Relaxed structures: Bi2TiO5

In Bi2TiO5, every Ti atom was replaced by V, Zr or Sn. Each began in the structure of Bi2TiO5, and the atoms and the lattice relaxed within its symmetry.

Bi2TiO5 (Cmc21), relaxed in PBEsol (our DFT code):
{"group": "Cmc2_1", "cell": {"a": 15.747, "b": 5.574, "c": 5.5}, "sites": [["Bi", "8b", 0.1696, 0.2116, 0.0021], ["O", "4a", 0, 0.4096, 0.2137], ["O", "8b", 0.095, 0.1522, 0.6087], ["O", "8b", 0.2495, 0.4838, 0.7781], ["Ti", "4a", 0, 0.311, 0.5352]]}

Bi2TiO5 (Cmc21), relaxed in LDA (CP2K):
{"group": "Cmc2_1", "cell": {"a": 15.616, "b": 5.534, "c": 5.466}, "sites": [["Bi", "8b", 0.1686, 0.2156, 0.0051], ["O", "4a", 0, 0.4071, 0.2099], ["O", "8b", 0.0957, 0.156, 0.6065], ["O", "8b", 0.2494, 0.4838, 0.7804], ["Ti", "4a", 0, 0.3126, 0.5327]]}

Bi2VO5 (Cmc21), spin-polarized, relaxed in r2SCAN (our DFT code):
{"group": "Cmc2_1", "cell": {"a": 15.755, "b": 5.619, "c": 5.569}, "sites": [["Bi", "8b", 0.1688, 0.2083, 0.9817], ["O", "4a", 0, 0.4575, 0.2663], ["O", "8b", 0.0936, 0.1443, 0.6021], ["O", "8b", 0.2461, 0.0292, 0.2716], ["V", "4a", 0, 0.307, 0.5495]]}

Bi2VO5 (Cmc21), spin-polarized, relaxed in LDA (CP2K) (doubtful):
{"group": "Cmc2_1", "cell": {"a": 15.317, "b": 5.598, "c": 5.501}, "sites": [["Bi", "8b", 0.169, 0.2209, 0.9954], ["O", "4a", 0, 0.4618, 0.2654], ["O", "8b", 0.0959, 0.1528, 0.5935], ["O", "8b", 0.2479, 0.4886, 0.7682], ["V", "4a", 0, 0.3069, 0.5471]]}

Bi2ZrO5 (Cmc21), relaxed in HSE06 (our DFT code):
{"group": "Cmc2_1", "cell": {"a": 16.962, "b": 5.713, "c": 5.722}, "sites": [["Bi", "8b", 0.1715, 0.1852, 0.4813], ["O", "4a", 0, 0.4173, 0.7084], ["O", "8b", 0.0945, 0.1187, 0.1206], ["O", "8b", 0.2371, 0.0611, 0.7923], ["Zr", "4a", 0, 0.2893, 0.03]]}

Bi2ZrO5 (Cmc21), relaxed in LDA (CP2K):
{"group": "Cmc2_1", "cell": {"a": 16.467, "b": 5.562, "c": 5.507}, "sites": [["Bi", "8b", 0.1725, 0.2115, 0.004], ["O", "4a", 0, 0.387, 0.1693], ["O", "8b", 0.0985, 0.1405, 0.6294], ["O", "8b", 0.2495, 0.0214, 0.2863], ["Zr", "4a", 0, 0.2932, 0.5181]]}

Bi2SnO5 (Cmc21), relaxed in PBEsol (our DFT code):
{"group": "Cmc2_1", "cell": {"a": 16.473, "b": 5.552, "c": 5.438}, "sites": [["Bi", "8b", 0.1728, 0.2177, 0.013], ["O", "4a", 0, 0.3697, 0.169], ["O", "8b", 0.1042, 0.1584, 0.6152], ["O", "8b", 0.2499, 0.0108, 0.2865], ["Sn", "4a", 0, 0.2961, 0.5283]]}

Bi2SnO5 (Cmc21), relaxed in LDA (CP2K):
{"group": "Cmc2_1", "cell": {"a": 16.296, "b": 5.516, "c": 5.411}, "sites": [["Bi", "8b", 0.1717, 0.2205, 0.0139], ["O", "4a", 0, 0.3728, 0.1733], ["O", "8b", 0.1038, 0.162, 0.6114], ["O", "8b", 0.25, 0.489, 0.7872], ["Sn", "4a", 0, 0.2982, 0.5284]]}

Bi2ZrO5 (Cmc21), held on the lattice of Bi2TiO5, relaxed in PBEsol (our DFT code):
{"group": "Cmc2_1", "cell": {"a": 15.747, "b": 5.574, "c": 5.5}, "sites": [["Bi", "8b", 0.1726, 0.2121, 0.017], ["O", "4a", 0, 0.3738, 0.1478], ["O", "8b", 0.101, 0.1497, 0.6284], ["O", "8b", 0.2454, 0.4902, 0.7912], ["Zr", "4a", 0, 0.2995, 0.5057]]}

Bi2ZrO5 (Cmc21), held on the lattice of Bi2TiO5, relaxed in r2SCAN (our DFT code):
{"group": "Cmc2_1", "cell": {"a": 15.945, "b": 5.597, "c": 5.565}, "sites": [["Bi", "8b", 0.1729, 0.2086, 0.0089], ["O", "4a", 0, 0.3806, 0.1588], ["O", "8b", 0.1001, 0.144, 0.6289], ["O", "8b", 0.2489, 0.4818, 0.7909], ["Zr", "4a", 0, 0.2974, 0.5102]]}

Bi2ZrO5 (Cmc21), held on the lattice of Bi2TiO5, relaxed in HSE06 (our DFT code):
{"group": "Cmc2_1", "cell": {"a": 16.081, "b": 5.636, "c": 5.66}, "sites": [["Bi", "8b", 0.1729, 0.199, 0.4949], ["O", "4a", 0, 0.3937, 0.6818], ["O", "8b", 0.0984, 0.1358, 0.1287], ["O", "8b", 0.2474, 0.0321, 0.7886], ["Zr", "4a", 0, 0.2974, 0.0203]]}

Bi2ZrO5 (Cmc21), held on the lattice of Bi2TiO5, relaxed in LDA (CP2K):
{"group": "Cmc2_1", "cell": {"a": 15.614, "b": 5.533, "c": 5.464}, "sites": [["Bi", "8b", 0.1717, 0.2158, 0.0191], ["O", "4a", 0, 0.3723, 0.1444], ["O", "8b", 0.1016, 0.1534, 0.6268], ["O", "8b", 0.2454, 0.4896, 0.7938], ["Zr", "4a", 0, 0.3005, 0.503]]}
